Relaxed structures: IrNi3Si4

A uniaxial stress strained IrNi3Si4 along [001]. Positive strain is tensile. Indices refer to the conventional cell of the ordered crystal (Cc). The atoms and the rest of the lattice relaxed, so that the only stress is the imposed one.

IrNi3Si4 (Cc), relaxed in PBEsol (VASP):
{"group": "Cc", "cell": {"a": 6.462, "b": 10.628, "c": 6.65, "beta": 119.02}, "sites": [["Ir", "4a", 0.3543, 0.1264, 0.6901], ["Ni", "4a", 0.334, 0.3694, 0.1901], ["Ni", "4a", 0.4006, 0.379, 0.8111], ["Ni", "4a", 0.4085, 0.125, 0.3041], ["Si", "4a", 0.0367, 0.2122, 0.0706], ["Si", "4a", 0.0396, 0.2825, 0.5792], ["Si", "4a", 0.2014, 0.0367, 0.9188], ["Si", "4a", 0.2249, 0.4695, 0.4361]]}

IrNi3Si4 (Cc), -0.8% uniaxial strain along [001], relaxed in r2SCAN (VASP):
{"group": "Cc", "cell": {"a": 6.532, "b": 10.612, "c": 6.625, "beta": 119.07}, "sites": [["Ir", "4a", 0.3521, 0.1262, 0.6914], ["Ni", "4a", 0.3376, 0.3702, 0.1896], ["Ni", "4a", 0.401, 0.3793, 0.8098], ["Ni", "4a", 0.4066, 0.126, 0.3036], ["Si", "4a", 0.0366, 0.2128, 0.0711], ["Si", "4a", 0.0413, 0.2836, 0.5801], ["Si", "4a", 0.2015, 0.0379, 0.9216], ["Si", "4a", 0.2233, 0.4686, 0.4328]]}

IrNi3Si4 (Cc), -0.8% uniaxial strain along [001], relaxed in PBEsol (VASP):
{"group": "Cc", "cell": {"a": 6.49, "b": 10.633, "c": 6.596, "beta": 118.99}, "sites": [["Ir", "4a", 0.3537, 0.1266, 0.6899], ["Ni", "4a", 0.3345, 0.3691, 0.1888], ["Ni", "4a", 0.4013, 0.3792, 0.8116], ["Ni", "4a", 0.4079, 0.1248, 0.3046], ["Si", "4a", 0.0376, 0.2121, 0.0716], ["Si", "4a", 0.0412, 0.283, 0.5807], ["Si", "4a", 0.2003, 0.037, 0.9185], ["Si", "4a", 0.2236, 0.4694, 0.4343]]}

IrNi3Si4 (Cc), +0.8% uniaxial strain along [001], relaxed in r2SCAN (VASP):
{"group": "Cc", "cell": {"a": 6.52, "b": 10.574, "c": 6.692, "beta": 118.76}, "sites": [["Ir", "4a", 0.0905, 0.1239, 0.6923], ["Ni", "4a", 0.1033, 0.3793, 0.1914], ["Ni", "4a", 0.1462, 0.3762, 0.8031], ["Ni", "4a", 0.1577, 0.1292, 0.3084], ["Si", "4a", 0.2848, 0.4633, 0.5701], ["Si", "4a", 0.2894, 0.0334, 0.0783], ["Si", "4a", 0.459, 0.2812, 0.434], ["Si", "4a", 0.4691, 0.2127, 0.9224]]}

IrNi3Si4 (Cc), +0.8% uniaxial strain along [001], relaxed in PBEsol (VASP):
{"group": "Cc", "cell": {"a": 6.408, "b": 10.646, "c": 6.668, "beta": 118.36}, "sites": [["Ir", "4a", 0.084, 0.1239, 0.69], ["Ni", "4a", 0.1098, 0.3805, 0.1917], ["Ni", "4a", 0.1432, 0.3751, 0.8034], ["Ni", "4a", 0.1616, 0.1287, 0.3108], ["Si", "4a", 0.2832, 0.4619, 0.5691], ["Si", "4a", 0.2892, 0.0316, 0.0769], ["Si", "4a", 0.4626, 0.2802, 0.4394], ["Si", "4a", 0.4665, 0.2139, 0.9187]]}

IrNi3Si4 (Cc), +1.6% uniaxial strain along [001], relaxed in r2SCAN (VASP):
{"group": "Cc", "cell": {"a": 6.455, "b": 10.602, "c": 6.706, "beta": 117.97}, "sites": [["Ir", "4a", 0.0879, 0.1243, 0.6922], ["Ni", "4a", 0.1084, 0.3792, 0.1933], ["Ni", "4a", 0.1432, 0.3764, 0.8019], ["Ni", "4a", 0.1591, 0.1287, 0.3083], ["Si", "4a", 0.2839, 0.4629, 0.5684], ["Si", "4a", 0.2888, 0.0322, 0.0759], ["Si", "4a", 0.4607, 0.2807, 0.4381], ["Si", "4a", 0.4681, 0.2133, 0.9219]]}

IrNi3Si4 (Cc), +1.6% uniaxial strain along [001], relaxed in PBEsol (VASP):
{"group": "Cc", "cell": {"a": 6.377, "b": 10.643, "c": 6.68, "beta": 117.73}, "sites": [["Ir", "4a", 0.0831, 0.1242, 0.6901], ["Ni", "4a", 0.1128, 0.3803, 0.1932], ["Ni", "4a", 0.1412, 0.3754, 0.8028], ["Ni", "4a", 0.162, 0.1285, 0.3102], ["Si", "4a", 0.2829, 0.4618, 0.5681], ["Si", "4a", 0.2892, 0.031, 0.0753], ["Si", "4a", 0.4634, 0.28, 0.4417], ["Si", "4a", 0.4655, 0.2145, 0.9186]]}

IrNi3Si4 (Cc), +1.6% uniaxial strain along [001], other dimensions held, relaxed in r2SCAN (VASP):
{"group": "Cc", "cell": {"a": 6.549, "b": 10.595, "c": 6.711, "beta": 118.46}, "sites": [["Ir", "4a", 0.0916, 0.124, 0.693], ["Ni", "4a", 0.1036, 0.3788, 0.1924], ["Ni", "4a", 0.1459, 0.3766, 0.8025], ["Ni", "4a", 0.1569, 0.1292, 0.3076], ["Si", "4a", 0.2853, 0.4638, 0.5701], ["Si", "4a", 0.2895, 0.0331, 0.078], ["Si", "4a", 0.4587, 0.2811, 0.4336], ["Si", "4a", 0.4686, 0.2129, 0.9228]]}

IrNi3Si4 (Cc), +1.6% uniaxial strain along [001], other dimensions held, relaxed in PBEsol (VASP):
{"group": "Cc", "cell": {"a": 6.487, "b": 10.628, "c": 6.684, "beta": 118.3}, "sites": [["Ir", "4a", 0.0875, 0.1238, 0.6911], ["Ni", "4a", 0.1069, 0.3799, 0.1919], ["Ni", "4a", 0.145, 0.3755, 0.8036], ["Ni", "4a", 0.1592, 0.129, 0.3095], ["Si", "4a", 0.2846, 0.4629, 0.5702], ["Si", "4a", 0.2902, 0.0322, 0.078], ["Si", "4a", 0.4603, 0.2803, 0.4361], ["Si", "4a", 0.4664, 0.2139, 0.9196]]}
